Computed properties of Li4SSe (P4/mmm)

The starting structure is a calculated one from the Open Quantum Materials Database.

We optimised the atoms and lattice with plane-wave r2SCAN in VASP, keeping the symmetry. We then ran the hybrid HSE06 (VASP) on the result.

Computing times, on virtual CPUs of a shared Intel Xeon server
Method | k-points | One run
r2SCAN (VASP) | 6×6×4 | not given
MS2 (GPAW) | 6×6×4 | 43 s on 2 CPUs
B1WC (VASP) | 3×3×2 | not given
HSE06 (VASP) | 3×3×2 | not given
HSE06+BSE (VASP) | 7×7×5 | not given
One run is the wall time to compute the 6-atom cell from scratch, at fixed geometry with those k-points, plus any analysis of its bands, orbitals and charges, which differs between methods. The time of a method with +BSE in its name includes its semilocal bands and screening, but not the run whose gap it borrows.

The formation energy's elemental references include the S8 molecule. A mobility here is the drift mobility that phonons alone allow, with no impurities, defects or alloy disorder; a Hall mobility can be 0.6 to 2 times that. It is from the Boltzmann equation at the r2SCAN geometry, with bands fitted to a separate HSE06 run and spin–orbit coupling added. The phonons and couplings are PBEsol's, as the program for them takes no meta-GGA. The phonons are adjusted to match the speeds of sound and zone-centre vibrations of r2SCAN (VASP), and PBEsol's permittivity is lowered by a rule tuned to measured ones. In tests with r2SCAN the mobility was 0.7 to 1.2 times the highest measured one for the purest crystals (Si, Ge, GaAs and InP). Across 33 crystals this ratio was typically 1.3, as it was with PBEsol, and between 0.8 and 5 in four cases out of five. A change of under about 10% can be numerical. For electrons, two kinds of valley lie so close in energy that HSE06's usual error could change the mobility greatly.

Tetragonal, P4/mmm (No. 123), with a = 4.115 Å, c = 5.844 Å
Li 4i (0, 1/2, 0.259)
S 1d (1/2, 1/2, 1/2)
Se 1a (0, 0, 0)

Property | Method and value
Band gap (eV) | r2SCAN gives 3.43, HSE06 gives 3.87
Formation energy (eV/atom) | r2SCAN gives −1.494
Volume per atom (Å³) | r2SCAN gives 16.49
Electron mobility at 300 K (mean over directions), in cm²/(V s) | r2SCAN gives 125

In r2SCAN the gap is indirect; the valence edge is mainly Se p and S p; the conduction edge is mainly Se s and Li p. mBEEF in the program VASP has no result, as its relaxation didn't settle in 14 steps. Excitons were added by the Bethe-Salpeter equation (HSE06+BSE, in VASP), on r2SCAN bands moved rigidly to the gap of HSE06. The equation's k-mesh and limited bands can put its refractive index 5% off, or 10% near the absorption edge. HSE06's gap is often 1 to 3 eV too narrow in a wide-gap crystal, and about 1 eV in a thin film, which puts the excitons too low by as much, and an index up to 15% too high. In HSE06+BSE, the mean refractive index at 589 nm is 2.26.

At 0 K, r2SCAN finds no imaginary vibration at the zone centre.